Relaxed structures: WN2

In WN2, every N atom was replaced by P or As. Each began in the structure of WN2, and the atoms and the lattice relaxed within its symmetry.

WP2 (P63/mmc), relaxed in PBE (Quantum ESPRESSO):
{"group": "P6_3/mmc", "cell": {"a": 3.385, "c": 10.152}, "sites": [["P", "4e", 0, 0, 0.1074], ["W", "2d", "1/3", "2/3", 0.75]]}
